Relaxed structures: TiO2

In TiO2, one Ti atom in 8 was replaced by Zn, Se or Ir. All runs used one cell of 24 atoms, in which the atoms and the lattice relaxed.

Zn substituting for Ti in TiO2 (P42/mnm), 1 in 8, relaxed in r2SCAN:
{"group": "Immm", "cell": {"a": 6.513, "b": 6.537, "c": 11.856}, "sites": [["O", "4g", 0, 0.3106, 0], ["O", "4h", 0, 0.3042, 0.5], ["O", "8l", 0, 0.3028, 0.2507], ["O", "8m", 0.1958, 0, 0.3758], ["O", "8m", 0.202, 0, 0.1319], ["Ti", "2c", 0, 0, 0.5], ["Ti", "4i", 0, 0, 0.2476], ["Ti", "4j", 0, 0.5, 0.12], ["Ti", "4j", 0, 0.5, 0.3747], ["Zn", "2a", 0, 0, 0]]}

Zn substituting for Ti in TiO2 (P42/mnm), 1 in 8, relaxed in PBEsol:
{"group": "Immm", "cell": {"a": 6.508, "b": 6.525, "c": 11.803}, "sites": [["O", "4g", 0, 0.31, 0], ["O", "4h", 0, 0.304, 0.5], ["O", "8l", 0, 0.3027, 0.2506], ["O", "8m", 0.1961, 0, 0.3759], ["O", "8m", 0.2028, 0, 0.1324], ["Ti", "2c", 0, 0, 0.5], ["Ti", "4i", 0, 0, 0.2477], ["Ti", "4j", 0, 0.5, 0.1203], ["Ti", "4j", 0, 0.5, 0.3747], ["Zn", "2a", 0, 0, 0]]}

Zn substituting for Ti in TiO2 (P42/mnm), 1 in 8, relaxed in r2SCAN+rVV10:
{"group": "Immm", "cell": {"a": 6.496, "b": 6.516, "c": 11.84}, "sites": [["O", "4g", 0, 0.31, 0], ["O", "4h", 0, 0.3039, 0.5], ["O", "8l", 0, 0.3027, 0.2507], ["O", "8m", 0.196, 0, 0.3757], ["O", "8m", 0.202, 0, 0.1314], ["Ti", "2c", 0, 0, 0.5], ["Ti", "4i", 0, 0, 0.2476], ["Ti", "4j", 0, 0.5, 0.1202], ["Ti", "4j", 0, 0.5, 0.3747], ["Zn", "2a", 0, 0, 0]]}

Zn substituting for Ti in TiO2 (P42/mnm), 1 in 8, relaxed in HSE06:
{"group": "Immm", "cell": {"a": 6.5, "b": 6.533, "c": 11.826}, "sites": [["O", "4g", 0, 0.3124, 0], ["O", "4h", 0, 0.3051, 0.5], ["O", "8l", 0, 0.3034, 0.2508], ["O", "8m", 0.1953, 0, 0.3764], ["O", "8m", 0.2027, 0, 0.1339], ["Ti", "2c", 0, 0, 0.5], ["Ti", "4i", 0, 0, 0.2476], ["Ti", "4j", 0, 0.5, 0.1199], ["Ti", "4j", 0, 0.5, 0.3744], ["Zn", "2a", 0, 0, 0]]}

Se substituting for Ti in TiO2 (P42/mnm), 1 in 8, relaxed in r2SCAN:
24
Lattice="4.6112 4.678 0 4.6297 -4.6964 0 -4.6205 0.0092 -5.9794" pbc="T T T"
Se -0.04 -4.358 -5.964
O 1.268 -3.225 -5.964
O -1.458 -1.407 -5.964
Ti -0.091 -0.063 -5.964
O 1.344 1.485 -5.964
O -1.546 3.098 -5.964
O 0.885 -0.899 -4.496
O -0.948 0.88 -4.485
O 3.732 0.954 -4.535
Ti 2.171 2.385 -4.48
Ti 2.415 -2.343 -4.419
O 0.971 3.74 -4.242
O 1.413 -3.287 -2.951
O 3.237 -1.472 -3.007
Ti 0.082 -0.035 -3.038
O 1.404 1.4 -2.999
Ti 4.702 -0.044 -2.912
O 3.228 3.215 -2.943
O 0.981 -0.947 -1.708
Ti 2.18 -2.302 -1.469
O 5.505 -0.908 -1.453
O 3.673 0.871 -1.464
Ti 2.406 2.344 -1.53
O 3.741 -3.733 -1.414

Se substituting for Ti in TiO2 (P42/mnm), 1 in 8, relaxed in PBEsol:
24
Lattice="4.6084 4.6536 0 4.6141 -4.6592 0 -4.6113 0.0028 -5.9462" pbc="T T T"
Se -0.027 -4.385 -5.931
O 1.284 -3.22 -5.931
O 3.079 -1.554 -5.931
O -1.453 -1.407 -5.931
Ti -0.068 -0.062 -5.931
O 1.354 1.458 -5.931
O 0.881 -0.902 -4.467
O -0.939 0.882 -4.463
O 3.726 0.944 -4.485
Ti 2.186 2.369 -4.458
Ti 2.392 -2.316 -4.396
O 0.957 3.725 -4.249
O 3.219 -1.451 -2.979
Ti 0.061 -0.014 -3.011
O 1.402 1.396 -2.982
O 1.405 -3.261 -2.935
Ti 4.673 -0.017 -2.905
O 3.216 3.205 -2.937
O 0.96 -0.931 -1.667
Ti 2.188 -2.287 -1.459
O 3.672 0.879 -1.454
Ti 2.39 2.34 -1.521
O 3.729 -3.712 -1.432
O 5.492 -0.904 -1.449

Se substituting for Ti in TiO2 (P42/mnm), 1 in 8, relaxed in r2SCAN+rVV10:
24
Lattice="4.5921 4.6607 0 4.6062 -4.6747 0 -4.5991 0.007 -5.9717" pbc="T T T"
Se -0.037 -4.36 -5.957
O 1.262 -3.215 -5.957
O -1.447 -1.409 -5.957
Ti -0.078 -0.047 -5.957
O 1.333 1.471 -5.957
O -1.527 3.088 -5.957
O 0.888 -0.898 -4.489
O -0.947 0.874 -4.479
O 3.711 0.943 -4.526
Ti 2.172 2.378 -4.476
Ti 2.39 -2.323 -4.415
O 0.968 3.73 -4.247
O 3.225 -1.466 -2.998
Ti 0.073 -0.027 -3.03
O 1.394 1.397 -2.994
O 1.401 -3.271 -2.948
Ti 4.672 -0.034 -2.911
O 3.218 3.202 -2.944
O 0.975 -0.937 -1.695
Ti 2.179 -2.289 -1.466
O 5.487 -0.905 -1.452
O 3.652 0.866 -1.463
Ti 2.383 2.345 -1.527
O 3.718 -3.725 -1.416

Se substituting for Ti in TiO2 (P42/mnm), 1 in 8, relaxed in HSE06:
24
Lattice="4.6017 4.6651 0 4.6256 -4.6888 0 -4.6137 0.0119 -5.961" pbc="T T T"
Se -0.04 -4.342 -5.946
O 1.266 -3.222 -5.946
O -1.461 -1.397 -5.946
Ti -0.106 -0.056 -5.946
O 1.346 1.491 -5.946
O -1.559 3.081 -5.946
O 0.875 -0.891 -4.484
O -0.942 0.877 -4.47
O 3.733 0.953 -4.533
Ti 2.163 2.383 -4.464
Ti 2.413 -2.343 -4.407
O 0.972 3.729 -4.217
O 3.23 -1.476 -3.006
Ti 0.093 -0.042 -3.031
O 1.406 1.395 -2.991
O 1.418 -3.282 -2.94
Ti 4.707 -0.054 -2.9
O 3.218 3.201 -2.926
O 0.984 -0.948 -1.714
Ti 2.175 -2.294 -1.467
O 3.671 0.865 -1.461
Ti 2.401 2.334 -1.524
O 3.745 -3.724 -1.399
O 5.489 -0.903 -1.447

Ir substituting for Ti in TiO2 (P42/mnm), 1 in 8, spin-polarized, relaxed in r2SCAN:
{"group": "Immm", "cell": {"a": 6.49, "b": 6.524, "c": 11.87}, "sites": [["Ir", "2a", 0, 0, 0], ["O", "4e", 0.197, 0.5, 0.5], ["O", "4f", 0.1945, 0.5, 0], ["O", "8l", 0, 0.1954, 0.3758], ["O", "8l", 0, 0.2, 0.1288], ["O", "8m", 0.1954, 0.5, 0.2507], ["Ti", "2c", 0, 0, 0.5], ["Ti", "4i", 0, 0, 0.2499], ["Ti", "4j", 0, 0.5, 0.1238], ["Ti", "4j", 0, 0.5, 0.3718]]}

Ir substituting for Ti in TiO2 (P42/mnm), 1 in 8, spin-polarized, relaxed in PBEsol:
{"group": "Immm", "cell": {"a": 6.483, "b": 6.531, "c": 11.778}, "sites": [["Ir", "2a", 0, 0, 0], ["O", "4e", 0.1974, 0.5, 0.5], ["O", "4f", 0.1947, 0.5, 0], ["O", "8l", 0, 0.1949, 0.3754], ["O", "8l", 0, 0.2004, 0.1277], ["O", "8m", 0.1956, 0.5, 0.2512], ["Ti", "2c", 0, 0, 0.5], ["Ti", "4i", 0, 0, 0.2501], ["Ti", "4j", 0, 0.5, 0.1239], ["Ti", "4j", 0, 0.5, 0.3724]]}

Ir substituting for Ti in TiO2 (P42/mnm), 1 in 8, spin-polarized, relaxed in r2SCAN+rVV10:
{"group": "Immm", "cell": {"a": 6.473, "b": 6.506, "c": 11.858}, "sites": [["Ir", "2a", 0, 0, 0], ["O", "4e", 0.197, 0.5, 0.5], ["O", "4f", 0.1949, 0.5, 0], ["O", "8l", 0, 0.1957, 0.3758], ["O", "8l", 0, 0.2002, 0.1288], ["O", "8m", 0.1957, 0.5, 0.2506], ["Ti", "2c", 0, 0, 0.5], ["Ti", "4i", 0, 0, 0.25], ["Ti", "4j", 0, 0.5, 0.1238], ["Ti", "4j", 0, 0.5, 0.3719]]}

Ir substituting for Ti in TiO2 (P42/mnm), 1 in 8, spin-polarized, relaxed in HSE06:
{"group": "Immm", "cell": {"a": 6.465, "b": 6.497, "c": 11.837}, "sites": [["Ir", "2a", 0, 0, 0], ["O", "4e", 0.1966, 0.5, 0.5], ["O", "4f", 0.1938, 0.5, 0], ["O", "8l", 0, 0.1947, 0.3758], ["O", "8l", 0, 0.1994, 0.1292], ["O", "8m", 0.1946, 0.5, 0.2508], ["Ti", "2c", 0, 0, 0.5], ["Ti", "4i", 0, 0, 0.25], ["Ti", "4j", 0, 0.5, 0.1238], ["Ti", "4j", 0, 0.5, 0.3719]]}
